Relaxed structures: TaNbN

One point defect at a time was put into TaNbN: N vacancy (site 1 of 2); Ta vacancy; O interstitial. The perfect cell has 27 atoms. Its lattice was held, and the atoms relaxed.

TaNbN (P31m), relaxed in PBEsol (VASP):
{"group": "P31m", "cell": {"a": 5.263, "c": 4.933}, "sites": [["N", "1a", 0, 0, 0.9998], ["N", "2b", "1/3", "2/3", 0.5012], ["Nb", "3c", 0, 0.6669, 0.2479], ["Ta", "3c", 0, 0.3331, 0.7513]]}

A neutral N vacancy (site 1 of 2) in TaNbN (P31m), 27-atom cell, relaxed in r2SCAN (VASP):
{"group": "R3", "cell": {"a": 9.178, "c": 14.873}, "sites": [["N", "3a", 0, 0, 0.1687], ["N", "3a", 0, 0, 0.5002], ["N", "9b", 0.0005, 0.3337, 0.666], ["N", "9b", 0.0018, 0.6684, 0.1675], ["Nb", "9b", 0.1086, 0.5554, 0.4159], ["Nb", "9b", 0.1096, 0.2224, 0.0835], ["Nb", "9b", 0.1099, 0.5562, 0.0818], ["Ta", "9b", 0.2204, 0.7775, 0.9178], ["Ta", "9b", 0.2208, 0.4445, 0.25], ["Ta", "9b", 0.2209, 0.777, 0.5833]]}

A neutral N vacancy (site 1 of 2) in TaNbN (P31m), 27-atom cell, relaxed in PBEsol (VASP):
{"group": "R3", "cell": {"a": 9.115, "c": 14.8}, "sites": [["N", "3a", 0, 0, 0.1681], ["N", "3a", 0, 0, 0.5], ["N", "9b", 0.0005, 0.3337, 0.6664], ["N", "9b", 0.001, 0.6676, 0.1671], ["Nb", "9b", 0.109, 0.5555, 0.4157], ["Nb", "9b", 0.1099, 0.2225, 0.0837], ["Nb", "9b", 0.1099, 0.5559, 0.0823], ["Ta", "9b", 0.2207, 0.7778, 0.9175], ["Ta", "9b", 0.2208, 0.4443, 0.2499], ["Ta", "9b", 0.2211, 0.7768, 0.5836]]}

A neutral Ta vacancy in TaNbN (P31m), 27-atom cell, relaxed in r2SCAN (VASP):
26
Lattice="5.2988 0 4.9577 -2.6494 4.5889 4.9577 -2.6494 -4.5889 4.9577" pbc="T T T"
Nb -0.831 -1.44 3.613
Nb 1.814 0.034 3.759
Nb -0.877 1.588 3.759
N -0.027 -0.046 5
Ta 0.879 -1.595 6.225
Ta -1.821 -0.036 6.225
Ta 3.561 0.019 6.155
Ta 0.865 1.498 6.193
Ta -1.764 3.093 6.155
N 2.648 -1.522 7.393
N -2.642 1.533 7.393
N 2.658 1.51 7.412
N -0.021 3.057 7.412
N 0.063 -3.101 7.46
N -2.717 -1.496 7.46
Nb -0.89 -1.542 8.613
Nb 1.778 -0.015 8.688
Nb -0.902 1.532 8.688
Nb 1.741 3.016 8.684
Nb 1.837 -3.032 8.773
Nb -3.545 0.075 8.773
N -0.019 -0.033 9.91
N 2.639 4.57 9.927
Ta 0.898 -1.546 11.143
Ta -1.788 0.005 11.143
Ta 0.88 1.524 11.121

A neutral Ta vacancy in TaNbN (P31m), 27-atom cell, relaxed in PBEsol (VASP):
26
Lattice="5.2625 0 4.9333 -2.6313 4.5575 4.9333 -2.6313 -4.5575 4.9333" pbc="T T T"
N -0.004 -0.007 0.013
Nb -0.832 -1.442 3.607
Nb 1.795 0.031 3.729
Nb -0.87 1.57 3.729
N -0.019 -0.034 4.962
Ta 3.535 0.014 6.128
Ta -1.755 3.068 6.128
Ta 0.87 -1.579 6.192
Ta -1.802 -0.036 6.192
Ta 0.862 1.493 6.163
N 0.043 -3.072 7.42
N -2.682 -1.499 7.42
N 2.63 -1.512 7.37
N -2.625 1.521 7.37
N 2.638 1.499 7.381
N -0.021 3.034 7.381
Nb -0.883 -1.529 8.582
Nb 1.764 -0.012 8.641
Nb -0.893 1.521 8.641
Nb 1.732 3.001 8.633
Nb 1.815 -3.016 8.717
Nb -3.519 0.064 8.717
N -0.017 -0.03 9.861
Ta 0.895 -1.533 11.095
Ta -1.775 0.009 11.095
Ta 0.873 1.511 11.075

A neutral O interstitial in TaNbN (P31m), 27-atom cell, relaxed in r2SCAN (VASP):
{"group": "R3m", "cell": {"a": 9.178, "c": 14.873}, "sites": [["N", "3a", 0, 0, 0.3283], ["N", "3a", 0, 0, 0.6711], ["N", "3a", 0, 0, 0.9998], ["N", "18c", 0.0005, 0.3284, 0.5007], ["Nb", "9b", 0.1073, 0.5537, 0.0767], ["Nb", "9b", 0.1099, 0.5549, 0.4171], ["Nb", "9b", 0.1101, 0.2201, 0.083], ["O", "3a", 0, 0, 0.5021], ["Ta", "9b", 0.2204, 0.1102, 0.917], ["Ta", "9b", 0.2205, 0.4409, 0.2558], ["Ta", "9b", 0.2217, 0.4435, 0.9151]]}

A neutral O interstitial in TaNbN (P31m), 27-atom cell, relaxed in PBEsol (VASP):
{"group": "R3m", "cell": {"a": 9.115, "c": 14.8}, "sites": [["N", "3a", 0, 0, 0], ["N", "3a", 0, 0, 0.3292], ["N", "3a", 0, 0, 0.6708], ["N", "18c", 0.0003, 0.3301, 0.5003], ["Nb", "9b", 0.1084, 0.5542, 0.0782], ["Nb", "9b", 0.1098, 0.5549, 0.4168], ["Nb", "9b", 0.11, 0.22, 0.0832], ["O", "3a", 0, 0, 0.5018], ["Ta", "9b", 0.2203, 0.1101, 0.9168], ["Ta", "9b", 0.2207, 0.4415, 0.2547], ["Ta", "9b", 0.2216, 0.4433, 0.9157]]}
